Pr2AuO4 (I4/mmm)

Pr2AuO4 was derived from La2AuO4 (I4/mmm) by replacing La by Pr.

Structure relaxed by PBEsol in the program VASP. Also run on that structure: SCAN (VASP). Relaxed separately: the machine-learned potential SevenNet-l3i5.

Computing times, on virtual CPUs of a shared server
Method | k-points | One run
PBEsol (VASP) | 9×9×9 | 4.5 min on 4 CPUs
SCAN (VASP) | 9×9×9 | 9.4 min on 6 CPUs
SevenNet-l3i5 | n/a | under 1 s on 1 CPU
One run is the wall time to compute the 7-atom cell from scratch, at fixed geometry with those k-points, plus any analysis of its bands, orbitals and charges, which differs between methods.

A machine-learned potential finds that this structure, once disturbed, distorts and gains at least 44 meV per atom. PBEsol often misses the gap of magnetic compounds like this one. PBEsol: Without U the 4f levels lie too near the Fermi level. SCAN: Without U the 4f levels lie too near the Fermi level. Bulk Pr2AuO4 was computed with parallel spins. At its relaxed geometry under PBEsol, one antiparallel start ends within 15 meV per magnetic atom, so the true order is left open.

Property | Method and value
Formation energy (eV/atom) | PBEsol gives −2.469, SevenNet-l3i5 gives −2.342
Spin moment per atom (μB) | PBEsol gives 0.54, SCAN gives 0.55
Volume per atom (Å³) | PBEsol gives 14.07, SevenNet-l3i5 gives 15.43
Bulk modulus (GPa) | SevenNet-l3i5 gives 129

It has no band gap in PBEsol, and the states at the Fermi level are mainly Pr f.

At 0 K, SevenNet-l3i5 finds it unstable, with imaginary vibration at the zone centre (down to 94i cm⁻¹).

The crystal is tetragonal (I4/mmm). Its primitive cell in JSON:
{"lattice_angstrom": [[0.0, -4.1063, 0.0], [-4.1063, 0.0, 0.0], [2.0531, -2.0531, -5.84]], "species": ["O", "O", "O", "O", "Pr", "Pr", "Au"], "fractional": [[0.25, 0.25, 0.5], [0.75, 0.75, 0.5], [0.5, 0.0, 0.0], [0.0, 0.5, 0.0], [0.8482, 0.1518, 0.3037], [0.1518, 0.8482, 0.6963], [0.5, 0.5, 0.0]]}